Relaxed structures: W2Mo2SSe7

The amount of V in W2Mo2SSe7 was varied, by putting it in place of one Mo atom (site 2 of 2) in cells of 48 and 24 atoms. In each cell the atoms and the lattice relaxed.

V substituting for Mo (site 2 of 2) in W2Mo2SSe7 (Cm), 12.5% V, spin-polarized, relaxed in PBE+D3(BJ):
48
Lattice="-5.6567 -6.5388 -0.0027 5.654 -6.5366 0.001 -2.8208 1.6356 12.5687" pbc="T T T"
Se 0.947 -8.169 1.417
Se -4.706 -4.899 1.413
Se 0.95 -4.902 1.416
Se 0.948 -1.632 1.417
S -1.88 -9.804 1.577
S -1.878 -6.536 1.576
S 3.775 -6.533 1.58
S -1.88 -3.266 1.578
W -0.958 -11.438 3.097
W -0.958 -8.17 3.097
W -3.746 -6.535 3.096
W 1.908 -6.535 3.101
W -0.957 -4.901 3.096
W -3.746 -3.267 3.099
W 1.909 -3.267 3.1
W -0.957 -1.633 3.098
Se -1.877 -9.804 4.809
Se -4.711 -8.169 4.774
Se 0.942 -8.17 4.778
Se -1.878 -6.535 4.808
Se 3.778 -6.534 4.81
Se -4.711 -4.903 4.775
Se 0.942 -4.9 4.777
Se -1.875 -3.269 4.81
Se -0.962 -8.142 7.802
Se -3.734 -6.539 7.798
Se 1.883 -6.538 7.768
Se -6.597 -4.907 7.763
Se -0.96 -4.935 7.804
Se -3.771 -3.272 7.759
Se 1.886 -3.266 7.761
Se -0.942 -1.636 7.765
Mo -1.89 -9.819 9.439
Mo -4.721 -8.183 9.435
Mo 0.953 -8.181 9.437
V -1.888 -6.536 9.44
Mo -4.717 -4.896 9.435
Mo 0.959 -4.893 9.438
Mo -1.891 -3.26 9.44
Mo -1.885 -0.001 9.44
Se -3.777 -9.805 11.116
Se -0.959 -8.142 11.071
Se -3.739 -6.54 11.075
Se 1.877 -6.539 11.112
Se -6.593 -4.907 11.109
Se -0.958 -4.936 11.071
Se -3.777 -3.273 11.116
Se -0.939 -1.636 11.111

V substituting for Mo (site 2 of 2) in W2Mo2SSe7 (Cm), 25% V, spin-polarized, relaxed in PBE+D3(BJ):
24
Lattice="-5.6544 -3.2661 -0.0038 5.6545 -3.2662 0.0038 -2.8162 1.6331 12.5778" pbc="T T T"
Se 0.952 -4.899 1.422
Se 0.955 -1.634 1.419
S -1.875 -3.268 1.579
S 3.779 -3.265 1.584
W -0.952 -4.899 3.103
W -3.742 -3.266 3.101
W 1.913 -3.266 3.107
W -0.952 -1.633 3.1
Se -1.873 -3.265 4.812
Se -4.708 -1.635 4.781
Se 0.946 -1.632 4.783
Se -1.871 -0.001 4.815
Se -0.957 -4.869 7.805
Se -3.731 -3.266 7.799
Se 1.888 -3.266 7.763
Se -0.957 -1.663 7.805
V -1.885 -3.266 9.446
Mo -4.703 -1.625 9.441
Mo 0.952 -1.641 9.445
Mo -1.895 0 9.446
Se -3.737 -3.266 11.087
Se -0.956 -1.663 11.083
Se -6.61 -1.602 11.079
Se -3.774 0 11.129
